Relaxed structures: V2Mn4GeSi

One point defect at a time was put into V2Mn4GeSi: V vacancy (site 1 of 2); V-on-Ge antisite. The perfect cell has 32 atoms. Its lattice was held, and the atoms relaxed.

V2Mn4GeSi (P4/mmm), spin-polarized, relaxed in PBEsol (Quantum ESPRESSO):
{"group": "P4/mmm", "cell": {"a": 3.991, "c": 5.647}, "sites": [["Ge", "1b", 0, 0, 0.5], ["Mn", "4i", 0, 0.5, 0.2455], ["Si", "1c", 0.5, 0.5, 0], ["V", "1a", 0, 0, 0], ["V", "1d", 0.5, 0.5, 0.5]]}

A neutral V vacancy (site 1 of 2) in V2Mn4GeSi (P4/mmm), 32-atom cell, spin-polarized, relaxed in PBEsol (Quantum ESPRESSO):
{"group": "I4/mmm", "cell": {"a": 7.981, "c": 11.295}, "sites": [["Ge", "4d", 0, 0.5, 0.25], ["Ge", "4e", 0, 0, 0.2517], ["Mn", "16n", 0, 0.2437, 0.1189], ["Mn", "16n", 0, 0.2514, 0.3762], ["Si", "8h", 0.246, 0.246, 0.5], ["V", "2b", 0, 0, 0.5], ["V", "4c", 0, 0.5, 0], ["V", "8f", 0.25, 0.25, 0.25]]}

A neutral V-on-Ge antisite in V2Mn4GeSi (P4/mmm), 32-atom cell, spin-polarized, relaxed in PBEsol (Quantum ESPRESSO):
{"group": "I4/mmm", "cell": {"a": 7.981, "c": 11.295}, "sites": [["Ge", "2b", 0, 0, 0.5], ["Ge", "4c", 0, 0.5, 0], ["Mn", "16n", 0, 0.2452, 0.1244], ["Mn", "16n", 0, 0.2516, 0.3719], ["Si", "8f", 0.25, 0.25, 0.25], ["V", "2a", 0, 0, 0], ["V", "4d", 0, 0.5, 0.25], ["V", "4e", 0, 0, 0.253], ["V", "8h", 0.2469, 0.2469, 0.5]]}
